Crystal record: Mn2Sb (P-62m)

This crystal was modelled from Mn2P (P-62m) by replacing P by Sb.

PBE: plane-wave DFT (our DFT code), gave the structure
LAK: meta-GGA DFT (VASP), at the PBE geometry

Computing times, on virtual CPUs of a shared Intel Xeon (Granite Rapids) server
Method | k-points | One run
PBE (our DFT code) | 7×7×10 | 2 min on 4 CPUs
LAK (VASP) | 7×7×10 | not given
One run is the wall time to compute the 9-atom cell from scratch, at fixed geometry with those k-points, plus any analysis of its bands, orbitals and charges, which differs between methods.

A machine-learned potential finds that this structure, once disturbed, distorts and gains at least 11 meV per atom. The density of states is a broadened average over interpolated bands, and can be 20% or more from the value at the Fermi level itself. The formation energy's elemental references include antiferromagnetic fcc Mn. Bulk Mn2Sb was computed with parallel spins. At its relaxed geometry under PBE, the lower of two antiparallel starts ends about 20 meV per magnetic atom higher, and no other order was tried.

The crystal is hexagonal (P-62m). Its primitive cell in JSON:
{"lattice_angstrom": [[3.4569, 5.9875, 0.0], [-6.9138, 0.0, 0.0], [0.0, 0.0, 3.5422]], "species": ["Sb", "Sb", "Sb", "Mn", "Mn", "Mn", "Mn", "Mn", "Mn"], "fractional": [[0.3333, 0.6667, 0.0], [0.6667, 0.3333, 0.0], [0.0, 0.0, 0.5], [0.0, 0.3905, 0.5], [0.3905, 0.0, 0.5], [0.6095, 0.6095, 0.5], [0.2667, 0.2667, 0.0], [0.7333, 0.0, 0.0], [0.0, 0.7333, 0.0]]}

Property | Method and value
Formation energy (eV/atom) | PBE gives 0.209
Spin moment per atom (μB) | PBE gives 1.79, LAK gives 2.29
Volume per atom (Å³) | PBE gives 16.29
Density of states at E_F (states/eV per atom) | PBE gives 0.99, LAK gives 0.43

It has no band gap in PBE, and the states at the Fermi level are mainly Mn d. The machine-learned potential SevenNet-0 has no result, as it relaxes the crystal to another structure.

A sample of this composition has been made, with a cell that fits P4/nmm (Shen et al., 2021).

In PBE it is unstable against its elements.